Relaxed structures: ScNbMo2Fe2

A uniaxial stress strained ScNbMo2Fe2 along [010]. Positive strain is tensile. Indices refer to the conventional cell of the ordered crystal (Imm2). On the tetragonal axes of the simpler crystal in which Fe and Mo aren't told apart, [010] is of the type <100>. The atoms and the rest of the lattice relaxed, so that the only stress is the imposed one.

ScNbMo2Fe2 (Imm2), -1% uniaxial strain along [010], relaxed in PBEsol (GPAW):
{"group": "Imm2", "cell": {"a": 5.042, "b": 5.106, "c": 6.907}, "sites": [["Fe", "4d", 0, 0.2495, 0.1244], ["Mo", "4c", 0.249, 0.5, 0.3742], ["Nb", "2a", 0, 0, 0.4978], ["Sc", "2b", 0, 0.5, 0.755]]}

ScNbMo2Fe2 (Imm2), -0.5% uniaxial strain along [010], relaxed in PBEsol (GPAW):
{"group": "Imm2", "cell": {"a": 5.041, "b": 5.132, "c": 6.888}, "sites": [["Fe", "4d", 0, 0.2494, 0.1244], ["Mo", "4c", 0.249, 0.5, 0.3741], ["Nb", "2a", 0, 0, 0.4978], ["Sc", "2b", 0, 0.5, 0.7552]]}

ScNbMo2Fe2 (Imm2), +0.5% uniaxial strain along [010], relaxed in PBEsol (GPAW):
{"group": "Imm2", "cell": {"a": 5.038, "b": 5.184, "c": 6.852}, "sites": [["Fe", "4d", 0, 0.2493, 0.1244], ["Mo", "4c", 0.2491, 0.5, 0.3739], ["Nb", "2a", 0, 0, 0.4978], ["Sc", "2b", 0, 0.5, 0.7556]]}

ScNbMo2Fe2 (Imm2), +1% uniaxial strain along [010], relaxed in PBEsol (GPAW):
{"group": "Imm2", "cell": {"a": 5.037, "b": 5.209, "c": 6.835}, "sites": [["Fe", "4d", 0, 0.2493, 0.1244], ["Mo", "4c", 0.2492, 0.5, 0.3738], ["Nb", "2a", 0, 0, 0.4979], ["Sc", "2b", 0, 0.5, 0.7557]]}

ScNbMo2Fe2 (Imm2), +1% uniaxial strain along [010], other dimensions held, relaxed in PBEsol (GPAW):
{"group": "Imm2", "cell": {"a": 5.04, "b": 5.209, "c": 6.87}, "sites": [["Fe", "4d", 0, 0.2494, 0.1243], ["Mo", "4c", 0.2491, 0.5, 0.3739], ["Nb", "2a", 0, 0, 0.4981], ["Sc", "2b", 0, 0.5, 0.7555]]}
